Relaxed structures from a DFT study of Na on Ga's site in Ga2O3 (R-3c)

They can include metastable forms, forms that only their symmetry keeps from distorting, and reference structures, such as a clean host or a free molecule. Many lattices were held, and may come from another functional.

A supercell with the defect (31 Ga, 1 Na and 48 O atoms, charge -2), relaxed in r2SCAN:
80
Lattice="-4.9964 -8.6539 0 -9.9927 0 0 -4.9964 -2.8846 -8.9768" pbc="T T T"
Ga -14.99 -8.653 -8.677
Ga -9.984 -8.651 -8.668
Ga -12.493 -4.335 -8.668
Ga -7.501 -4.319 -8.668
O -8.884 -9.952 -7.915
O -11.723 -8.772 -7.851
O -9.224 -7.06 -7.851
O -11.498 -5.79 -7.853
O -6.525 -5.765 -7.852
O -14.169 -4.64 -7.914
O -9.257 -4.453 -7.851
O -11.731 -2.766 -7.851
O -6.928 -2.714 -7.914
O -14.061 -10.073 -7.846
O -16.683 -8.746 -7.846
O -14.225 -7.139 -7.845
Na -4.998 -2.886 -7.115
Ga -12.506 -7.224 -7.024
Ga -7.477 -7.218 -7.024
Ga -9.997 -2.865 -7.024
Ga -17.551 -10.122 -6.456
Ga -12.439 -10.138 -6.456
Ga -14.98 -5.704 -6.456
Ga -9.993 -5.77 -6.441
O -15.768 -10.228 -5.606
O -13.24 -8.545 -5.606
O -8.249 -8.514 -5.599
O -15.961 -7.194 -5.605
O -10.975 -7.204 -5.601
O -13.241 -5.912 -5.599
O -8.26 -5.904 -5.602
O -10.747 -4.205 -5.603
O -8.491 -2.886 -5.598
O -10.801 -10.166 -5.514
O -5.783 -4.274 -5.514
O -13.396 -2.873 -5.513
Ga -14.99 -8.655 -4.81
Ga -9.998 -8.65 -4.773
Ga -12.486 -4.326 -4.774
Ga -7.497 -4.333 -4.773
Ga -4.997 -2.885 -4.321
Ga -12.497 -7.213 -4.198
Ga -7.491 -7.215 -4.198
Ga -9.992 -2.879 -4.198
O -6.509 -8.655 -3.37
O -14.233 -7.342 -3.369
O -9.242 -7.331 -3.376
O -11.723 -5.636 -3.376
O -9.015 -4.338 -3.378
O -4.009 -4.312 -3.361
O -6.725 -3.025 -3.36
O -9.237 -1.307 -3.369
O -4.256 -1.313 -3.36
O -11.53 -8.63 -3.32
O -6.749 -5.669 -3.319
O -11.701 -3.006 -3.319
Ga -9.993 -5.769 -2.533
Ga -4.978 -5.758 -2.544
Ga -7.495 -1.464 -2.544
Ga -2.518 -1.432 -2.544
Ga -10.018 -8.661 -1.959
Ga -12.484 -4.302 -1.959
Ga -7.477 -4.346 -1.959
Ga -14.99 -8.654 -1.941
O -8.283 -8.783 -1.176
O -13.456 -5.744 -1.175
O -8.241 -2.786 -1.177
O -13.251 -8.794 -1.119
O -10.767 -7.079 -1.128
O -5.748 -7.082 -1.12
O -8.475 -5.784 -1.127
O -5.744 -4.462 -1.11
O -10.739 -4.449 -1.128
O -3.26 -2.747 -1.109
O -10.981 -1.436 -1.118
O -5.987 -1.45 -1.108
Ga -12.508 -7.187 -0.29
Ga -7.509 -7.238 -0.29
Ga -9.963 -2.884 -0.29
Ga -4.997 -2.885 -0.288

A supercell with the defect (63 Ga, 1 Na and 96 O atoms, charge -2), relaxed in r2SCAN:
160
Lattice="9.9927 -5.7693 -4.4884 0 11.5386 -4.4884 9.9927 5.7693 4.4884" pbc="T T T"
Na 9.993 5.769 -7.12
Ga 9.999 2.955 -6.449
Ga 7.552 7.171 -6.449
Ga 12.427 7.182 -6.449
O 9.238 -1.564 -5.612
O 9.012 1.452 -5.614
O 11.746 2.746 -5.606
O 6.497 5.762 -5.605
O 14.221 7.079 -5.613
O 6.744 8.777 -5.614
O 11.733 8.8 -5.606
O 16.72 8.783 -5.612
O 4.018 10.089 -5.612
O 9.207 4.383 -5.503
O 11.586 5.782 -5.503
O 9.184 7.143 -5.503
Ga 9.995 0.013 -4.795
Ga 7.491 4.316 -4.772
Ga 12.501 4.33 -4.772
Ga 5.006 8.645 -4.795
Ga 14.976 8.65 -4.795
Ga 9.985 8.662 -4.772
Ga 9.992 5.769 -4.313
Ga 10 -2.88 -4.177
Ga 7.498 1.44 -4.192
Ga 12.49 1.447 -4.205
Ga 5 5.768 -4.205
Ga 14.989 5.774 -4.192
Ga 2.499 10.088 -4.178
Ga 7.49 10.095 -4.192
Ga 12.487 10.094 -4.205
Ga 17.48 10.1 -4.178
O 11.113 -4.174 -3.425
O 8.258 -2.999 -3.364
O 5.753 -1.3 -3.366
O 10.753 -1.281 -3.372
O 8.473 -0.002 -3.364
O 13.472 0.001 -3.375
O 5.752 1.312 -3.363
O 10.749 1.326 -3.369
O 13.254 3.012 -3.367
O 5.974 4.323 -3.367
O 15.973 4.326 -3.363
O 3.257 5.64 -3.375
O 18.235 5.633 -3.366
O 5.767 7.336 -3.369
O 15.751 7.339 -3.364
O 3.506 8.636 -3.372
O 13.462 8.646 -3.369
O 18.453 8.651 -3.364
O 0.822 9.77 -3.425
O 5.754 9.971 -3.364
O 10.75 9.973 -3.367
O 15.718 9.953 -3.372
O 3.266 11.655 -3.364
O 8.252 11.67 -3.363
O 13.248 11.667 -3.375
O 18.043 11.711 -3.425
O 5.99 12.975 -3.366
O 8.228 2.986 -3.316
O 10.983 4.337 -3.343
O 8.257 5.628 -3.343
O 13.286 5.633 -3.316
O 10.738 7.344 -3.343
O 8.464 8.689 -3.316
Ga 12.494 -1.462 -2.552
Ga 9.992 2.904 -2.552
Ga 2.48 7.218 -2.552
Ga 7.511 7.203 -2.552
Ga 12.475 7.202 -2.552
Ga 15.004 11.551 -2.552
Ga 7.494 -1.454 -2.531
Ga 4.996 2.884 -2.54
Ga 14.99 2.884 -2.54
Ga 17.497 7.217 -2.531
Ga 4.986 11.545 -2.531
Ga 9.992 11.54 -2.54
Ga 9.995 0.007 -1.958
Ga 14.973 0.002 -1.969
Ga 2.507 4.34 -1.969
Ga 7.502 4.332 -1.951
Ga 12.483 4.332 -1.95
Ga 5.001 8.648 -1.958
Ga 9.992 8.645 -1.95
Ga 14.981 8.653 -1.958
Ga 12.497 12.966 -1.97
Ga 4.988 -0.002 -1.947
Ga 17.492 4.321 -1.947
Ga 7.497 12.988 -1.947
O 16.698 -0.13 -1.177
O 1.53 2.911 -1.177
O 11.748 14.526 -1.177
O 9.009 -1.421 -1.111
O 14.003 -1.435 -1.12
O 1.747 -0.134 -1.121
O 6.731 -0.127 -1.12
O 11.734 -0.123 -1.13
O 4.236 1.573 -1.125
O 9.236 1.572 -1.117
O 14.218 1.576 -1.146
O 19.227 1.58 -1.121
O 6.512 2.885 -1.116
O 11.506 2.887 -1.122
O 16.504 2.882 -1.125
O 4.248 4.206 -1.146
O 9.234 4.196 -1.106
O 14.23 4.198 -1.116
O 1.748 5.897 -1.12
O 6.739 5.9 -1.122
O 11.734 5.899 -1.106
O 16.729 5.893 -1.12
O 4.018 7.207 -1.131
O 9.009 7.213 -1.106
O 14.005 7.213 -1.117
O 6.735 8.523 -1.117
O 11.732 8.522 -1.122
O 16.711 8.513 -1.111
O 4.257 10.216 -1.111
O 9.234 10.226 -1.116
O 14.224 10.224 -1.131
O 6.517 11.542 -1.12
O 11.511 11.526 -1.146
O 14.226 12.845 -1.12
O 9.237 12.852 -1.125
O 9.003 15.862 -1.121
Ga 7.5 1.439 -0.294
Ga 12.488 1.444 -0.306
Ga 17.461 1.42 -0.285
Ga 2.491 1.475 -0.286
Ga 4.998 5.77 -0.306
Ga 9.992 5.769 -0.283
Ga 14.989 5.776 -0.294
Ga 7.489 10.093 -0.294
Ga 12.49 10.094 -0.306
Ga 10.025 14.412 -0.286
Ga 5.021 2.89 0.292
Ga 9.99 2.886 0.293
Ga 14.972 2.904 0.292
Ga 7.496 7.213 0.294
Ga 12.491 7.21 0.293
Ga 9.985 11.514 0.292
O 10.967 1.433 1.104
O 15.901 1.49 1.126
O 3.332 2.792 1.126
O 8.25 2.76 1.125
O 13.234 2.76 1.1
O 5.766 4.467 1.101
O 10.743 4.456 1.124
O 8.48 5.776 1.124
O 13.47 5.764 1.125
O 5.75 7.093 1.105
O 10.755 7.076 1.124
O 8.258 8.783 1.125
O 13.26 8.782 1.104
O 10.978 10.081 1.101
O 10.744 13.026 1.126
Ga 7.493 4.341 1.96
Ga 12.479 4.319 1.96
Ga 10.005 8.648 1.96
Ga 9.992 5.769 2.567

A supercell with the defect (31 Ga, 1 Na and 48 O atoms, charge -2), relaxed in HSE06:
80
Lattice="-4.9859 -8.6358 0 -9.9717 0 0 -4.9859 -2.8786 -8.9693" pbc="T T T"
Ga -14.958 -8.635 -8.666
Ga -9.964 -8.63 -8.659
Ga -12.464 -4.326 -8.659
Ga -7.487 -4.312 -8.659
O -8.858 -9.92 -7.915
O -14.134 -4.64 -7.914
O -6.925 -2.708 -7.914
O -14.038 -10.052 -7.842
O -11.695 -8.752 -7.845
O -16.645 -8.722 -7.842
O -14.192 -7.129 -7.842
O -9.202 -7.045 -7.846
O -11.475 -5.779 -7.848
O -6.514 -5.751 -7.845
O -9.239 -4.442 -7.846
O -11.707 -2.763 -7.845
Na -4.987 -2.879 -7.131
Ga -12.48 -7.21 -7.025
Ga -7.46 -7.202 -7.025
Ga -9.977 -2.858 -7.025
Ga -17.515 -10.1 -6.449
Ga -12.413 -10.117 -6.449
Ga -9.972 -5.757 -6.434
Ga -14.947 -5.691 -6.45
O -15.736 -10.204 -5.603
O -13.214 -8.529 -5.603
O -8.233 -8.498 -5.596
O -15.925 -7.18 -5.602
O -10.949 -7.189 -5.598
O -13.214 -5.897 -5.597
O -8.243 -5.889 -5.599
O -10.725 -4.198 -5.6
O -8.471 -2.881 -5.595
O -10.781 -10.142 -5.51
O -5.773 -4.268 -5.51
O -13.364 -2.866 -5.509
Ga -14.959 -8.636 -4.814
Ga -9.977 -8.632 -4.776
Ga -12.459 -4.317 -4.776
Ga -7.482 -4.324 -4.776
Ga -4.987 -2.879 -4.321
Ga -12.47 -7.198 -4.193
Ga -7.475 -7.2 -4.193
Ga -9.971 -2.873 -4.193
O -6.498 -8.636 -3.37
O -14.202 -7.324 -3.369
O -9.222 -7.312 -3.377
O -11.696 -5.626 -3.377
O -8.998 -4.33 -3.378
O -4.001 -4.302 -3.361
O -6.711 -3.018 -3.361
O -9.217 -1.307 -3.369
O -4.246 -1.311 -3.361
O -11.51 -8.613 -3.318
O -6.731 -5.659 -3.318
O -11.675 -2.996 -3.317
Ga -9.972 -5.757 -2.537
Ga -4.965 -5.745 -2.549
Ga -7.48 -1.464 -2.549
Ga -2.515 -1.426 -2.549
Ga -10 -8.643 -1.956
Ga -12.457 -4.291 -1.956
Ga -7.46 -4.339 -1.956
Ga -14.958 -8.636 -1.938
O -8.27 -8.763 -1.181
O -13.425 -5.729 -1.181
O -8.223 -2.784 -1.183
O -13.226 -8.774 -1.119
O -10.748 -7.066 -1.129
O -5.735 -7.07 -1.12
O -8.454 -5.775 -1.128
O -5.732 -4.451 -1.11
O -10.716 -4.435 -1.13
O -3.254 -2.742 -1.109
O -10.956 -1.431 -1.118
O -5.973 -1.447 -1.109
Ga -12.484 -7.169 -0.297
Ga -7.494 -7.226 -0.297
Ga -9.939 -2.876 -0.297
Ga -4.986 -2.879 -0.293

A supercell with the defect (31 Ga, 1 Na and 48 O atoms, charge -2), relaxed in PBEsol:
80
Lattice="-5.0039 -8.667 0 -10.0078 0 0 -5.0039 -2.889 -8.9679" pbc="T T T"
Ga -15.012 -8.666 -8.661
Ga -9.998 -8.662 -8.655
Ga -12.511 -4.343 -8.654
Ga -7.514 -4.326 -8.654
O -8.891 -9.963 -7.913
O -14.19 -4.653 -7.911
O -6.944 -2.715 -7.911
O -14.082 -10.087 -7.839
O -16.708 -8.759 -7.839
O -11.74 -8.787 -7.846
O -14.248 -7.149 -7.838
O -9.239 -7.067 -7.845
O -11.513 -5.8 -7.848
O -6.533 -5.772 -7.847
O -9.273 -4.461 -7.845
O -11.751 -2.768 -7.845
Na -5.005 -2.89 -7.131
Ga -12.525 -7.235 -7.028
Ga -7.488 -7.227 -7.028
Ga -10.013 -2.87 -7.028
Ga -12.46 -10.153 -6.443
Ga -17.576 -10.135 -6.444
Ga -10.008 -5.778 -6.429
Ga -15.001 -5.714 -6.444
O -15.791 -10.245 -5.603
O -13.259 -8.556 -5.602
O -8.262 -8.526 -5.595
O -15.988 -7.205 -5.601
O -10.994 -7.214 -5.597
O -13.259 -5.921 -5.596
O -8.271 -5.915 -5.6
O -10.762 -4.209 -5.6
O -8.505 -2.892 -5.593
O -10.815 -10.183 -5.514
O -5.792 -4.278 -5.513
O -13.419 -2.877 -5.512
Ga -15.013 -8.668 -4.817
Ga -10.016 -8.663 -4.779
Ga -12.504 -4.331 -4.779
Ga -7.507 -4.342 -4.778
Ga -5.005 -2.889 -4.315
Ga -12.516 -7.223 -4.188
Ga -7.503 -7.227 -4.188
Ga -10.006 -2.883 -4.188
O -6.517 -8.668 -3.371
O -14.256 -7.354 -3.369
O -9.257 -7.342 -3.375
O -11.741 -5.641 -3.375
O -9.026 -4.345 -3.377
O -4.013 -4.317 -3.362
O -6.735 -3.031 -3.36
O -9.252 -1.306 -3.368
O -4.265 -1.314 -3.36
O -11.547 -8.642 -3.319
O -6.76 -5.676 -3.317
O -11.718 -3.011 -3.317
Ga -4.985 -5.765 -2.553
Ga -7.506 -1.468 -2.553
Ga -2.523 -1.434 -2.553
Ga -10.009 -5.778 -2.54
Ga -10.034 -8.673 -1.951
Ga -7.488 -4.354 -1.951
Ga -12.502 -4.308 -1.951
Ga -15.012 -8.667 -1.934
O -8.296 -8.799 -1.18
O -13.479 -5.75 -1.178
O -8.251 -2.789 -1.181
O -13.27 -8.809 -1.12
O -10.783 -7.088 -1.128
O -5.755 -7.092 -1.121
O -8.489 -5.794 -1.126
O -10.753 -4.457 -1.129
O -5.751 -4.471 -1.111
O -3.264 -2.75 -1.111
O -5.998 -1.452 -1.109
O -11 -1.438 -1.119
Ga -7.521 -7.251 -0.3
Ga -12.528 -7.196 -0.3
Ga -9.976 -2.887 -0.3
Ga -5.004 -2.889 -0.298
